Relaxed structures: HgCd

Films of HgCd with (11-20) faces were cut to different thicknesses. Each has the bulk's composition, and bare surfaces. The in-plane lattice was held at the bulk's, and all atoms relaxed.

The (11-20) surface of HgCd (R-3m), 3.5 Å film, relaxed in PBE (VASP):
4
Lattice="6.1288 -0.0077 0 -2.0096 4.5737 0 0 0 14.7737" pbc="T T F"
Hg 2.06 2.283 6.272
Cd -1.005 2.287 6.712
Cd 3.064 -0.004 8.062
Hg 0 0 8.502

The (11-20) surface of HgCd (R-3m), 7.1 Å film, relaxed in PBE (VASP):
8
Lattice="6.1288 -0.0077 0 -2.0096 4.5737 0 0 0 18.3212" pbc="T T F"
Hg 2.06 2.283 6.181
Cd -1.005 2.287 6.671
Cd 3.064 -0.004 8.137
Hg 0 0 8.286
Hg 2.06 2.283 10.035
Cd -1.005 2.287 10.184
Cd 3.064 -0.004 11.65
Hg 0 0 12.14

The (11-20) surface of HgCd (R-3m), 10.6 Å film, relaxed in PBE (VASP):
12
Lattice="6.1288 -0.0077 0 -2.0096 4.5737 0 0 0 21.8686" pbc="T T F"
Hg 2.06 2.283 6.244
Cd -1.005 2.287 6.695
Cd 3.064 -0.004 8.135
Hg 0 0 8.363
Hg 2.06 2.283 9.934
Cd -1.005 2.287 10.219
Cd 3.064 -0.004 11.65
Hg 0 0 11.934
Hg 2.06 2.283 13.506
Cd -1.005 2.287 13.734
Cd 3.064 -0.004 15.174
Hg 0 0 15.625

The (11-20) surface of HgCd (R-3m), 14.2 Å film, relaxed in PBE (VASP):
16
Lattice="6.1288 -0.0077 0 -2.0096 4.5737 0 0 0 25.416" pbc="T T F"
Hg 2.06 2.283 6.259
Cd -1.005 2.287 6.512
Hg 0 0 8.199
Cd 3.064 -0.004 8.259
Hg 2.06 2.283 10.041
Cd -1.005 2.287 10.063
Hg 0 0 11.809
Cd 3.064 -0.004 11.823
Cd -1.005 2.287 13.593
Hg 2.06 2.283 13.607
Hg 0 0 15.375
Cd 3.064 -0.004 15.353
Cd -1.005 2.287 17.157
Hg 2.06 2.283 17.217
Cd 3.064 -0.004 18.904
Hg 0 0 19.157
